V2Pt3Se5Te5 (Cm)

The starting structure is that of PtSe2 (P-3m1), with 1/2 of the Se replaced by Te and 2/5 of the Pt replaced by V in one ordered arrangement.

How was it computed?
Structure relaxed by r2SCAN+D3(BJ) in our DFT code. Relaxed separately: rVV10 (our DFT code).

Computing times, on virtual CPUs of a shared AMD EPYC server
Method | k-points | One run
r2SCAN+D3(BJ) (our DFT code) | 8×8×2 | 3.1 min on 4 CPUs
r2SCAN+D3(BJ) (VASP) | 8×8×2 | not given
rVV10 (our DFT code) | 8×8×2 | 2.1 min on 4 CPUs
r2SCAN+rVV10 (our DFT code) | 8×8×2 | 1.7 min on 4 CPUs
HISS (our DFT code) | 5×5×1 | 3 min on 6 CPUs
HSE06+D3(BJ) (our DFT code) | 5×5×1 | 2.4 min on 6 CPUs
One run is the wall time to compute the 15-atom cell from scratch, at fixed geometry with those k-points, plus any analysis of its bands, orbitals and charges, which differs between methods.

r2SCAN+D3(BJ) tends to overstate a metal's moments. The density of states is a broadened average over interpolated bands, and can be 20% or more from the value at the Fermi level itself. Bulk V2Pt3Se5Te5 was computed with parallel spins. At its relaxed geometry under rVV10, one antiparallel start ends within 15 meV per magnetic atom, so the true order is left open. That test may not hold for r2SCAN+D3(BJ), which finds much larger moments.

What does the calculation predict?
Property | r2SCAN+D3(BJ) | rVV10
Formation energy (eV/atom) | −0.498 | −0.370
Spin moment per atom (μB) | 0.15 | 0.14
Volume per atom (Å³) | 23.12 | 24.18
Density of states within 0.4 eV of E_F (states/eV per atom) | 0.38 | 0.51

It has no band gap in r2SCAN+D3(BJ). Local-orbital PBEsol in the program CP2K has no result, as it didn't converge within the allowed steps.

Where are the atoms?
The crystal is monoclinic (Cm). Its primitive cell in fractional coordinates:
a, b, c = 6.923, 6.923, 13.759 Å; α, β, γ = 95.07°, 95.07°, 31.87°
V 0.5865 0.5865 0.8262
V 0.3976 0.3976 0.2282
Se 0.4193 0.4193 0.8729
Se 0.1714 0.1714 0.9157
Se 0.7451 0.7451 0.7228
Se 0.2316 0.2316 0.2716
Se 0.9867 0.9867 0.3166
Te 0.8387 0.8387 0.0874
Te 0.5579 0.5579 0.1107
Te 0.0267 0.0267 0.6839
Te 0.6484 0.6484 0.4774
Te 0.3743 0.3743 0.5147
Pt 0.9994 0.9994 0.9839
Pt 0.2018 0.2018 0.6039
Pt 0.8146 0.8146 0.384